Relaxed structures: Si3Ge5

One point defect at a time was put into Si3Ge5: Si vacancy; Si-on-Ge antisite (next to 4 Ge). The perfect cell has 32 atoms. Its lattice was held, and the atoms relaxed.

A neutral Si vacancy in Si3Ge5 (P-43m), 32-atom cell, relaxed in PBE (GPAW):
{"group": "I-42m", "cell": {"a": 11.296, "c": 11.296}, "sites": [["Ge", "8i", 0.1018, 0.1018, 0.1305], ["Ge", "8i", 0.1298, 0.1298, 0.6216], ["Ge", "8i", 0.2357, 0.2357, 0.0021], ["Ge", "16j", 0.1215, 0.3725, 0.8734], ["Si", "2b", 0, 0, 0.5], ["Si", "4c", 0, 0.5, 0], ["Si", "16j", 0.0004, 0.2483, 0.2541]]}

A neutral Si-on-Ge antisite (next to 4 Ge) in Si3Ge5 (P-43m), 32-atom cell, relaxed in PBE (GPAW):
{"group": "I-43m", "cell": {"a": 11.296}, "sites": [["Ge", "6b", 0, 0, 0.5], ["Ge", "8c", 0.1243, 0.1243, 0.1243], ["Ge", "24g", 0.1265, 0.3731, 0.3731], ["Si", "2a", 0, 0, 0], ["Si", "24g", 0.0001, 0.2494, 0.7506]]}
